Relaxed structures: In5P4As

Films of In5P4As with (100) faces were cut to different thicknesses. Each has the bulk's composition, and bare surfaces. Indices refer to the conventional cell of the ordered crystal (Imm2). On the cubic axes of the simpler crystal in which P and As aren't told apart, (100) is of the type {110}. The in-plane lattice was held at the bulk's, and all atoms relaxed.

The (100) surface of In5P4As (Imm2), 4.2 Å film, relaxed in PBE:
20
Lattice="5.9989 0 0 0 21.2297 0 0 0 15.1237" pbc="T T F"
As 1.714 0 6.053
P 1.722 4.287 6.27
P 1.722 16.943 6.27
P 1.716 8.505 6.351
P 1.716 12.725 6.351
In 2.791 2.153 7.159
In 2.791 19.077 7.159
In 2.782 6.379 7.261
In 2.76 10.615 7.331
In 2.782 14.85 7.261
In 5.76 0 7.793
In 5.782 4.236 7.863
In 5.782 16.994 7.863
In 5.79 8.462 7.965
In 5.79 12.768 7.965
P 4.715 2.11 8.773
P 4.715 19.12 8.773
P 4.721 6.328 8.854
P 4.721 14.902 8.854
As 4.714 10.615 9.07

The (100) surface of In5P4As (Imm2), 6.4 Å film, relaxed in PBE:
30
Lattice="5.9989 0 0 0 21.2297 0 0 0 17.2474" pbc="T T F"
As 1.461 0 6.183
P 1.495 4.271 6.304
P 1.473 8.466 6.284
P 1.473 12.763 6.284
P 1.495 16.959 6.304
In 2.723 10.615 6.829
In 2.811 2.167 6.862
In 2.803 6.378 6.865
In 2.803 14.852 6.865
In 2.811 19.063 6.862
In 0.225 0 8.624
P 4.707 2.134 8.624
In 0.252 4.246 8.624
P 4.703 6.35 8.624
In 0.271 8.432 8.624
As 4.701 10.615 8.624
In 0.271 12.797 8.624
P 4.703 14.879 8.624
In 0.252 16.984 8.624
P 4.707 19.095 8.624
In 2.811 2.167 10.386
In 2.803 6.378 10.382
In 2.723 10.615 10.418
In 2.803 14.852 10.382
In 2.811 19.063 10.386
P 1.495 4.271 10.943
P 1.495 16.959 10.943
P 1.473 8.466 10.963
P 1.473 12.763 10.963
As 1.461 0 11.065

The (100) surface of In5P4As (Imm2), 8.5 Å film, relaxed in PBE:
40
Lattice="5.9989 0 0 0 21.2297 0 0 0 19.3711" pbc="T T F"
As 1.479 0 6.11
P 1.499 4.286 6.284
P 1.48 8.47 6.291
P 1.48 12.76 6.291
P 1.499 16.944 6.284
In 2.738 2.168 6.965
In 2.751 6.383 7.004
In 2.674 10.615 6.971
In 2.751 14.847 7.004
In 2.738 19.061 6.965
In 0.087 0 8.41
In 0.145 4.247 8.482
In 0.167 8.439 8.515
In 0.167 12.79 8.515
In 0.145 16.982 8.482
P 4.638 2.14 8.662
P 4.643 6.352 8.708
As 4.632 10.615 8.725
P 4.643 14.878 8.708
P 4.638 19.089 8.662
As 1.633 0 10.646
P 1.643 4.263 10.664
P 1.639 8.475 10.709
P 1.639 12.755 10.709
P 1.643 16.966 10.664
In 3.166 2.176 10.856
In 3.144 6.368 10.889
In 3.144 14.862 10.889
In 3.166 19.054 10.856
In 3.086 10.615 10.961
In 5.673 0 12.4
In 5.75 4.232 12.367
In 5.737 8.446 12.406
In 5.737 12.783 12.406
In 5.75 16.998 12.367
P 4.479 2.145 13.08
P 4.498 6.329 13.087
P 4.498 14.901 13.087
P 4.479 19.085 13.08
As 4.478 10.615 13.261
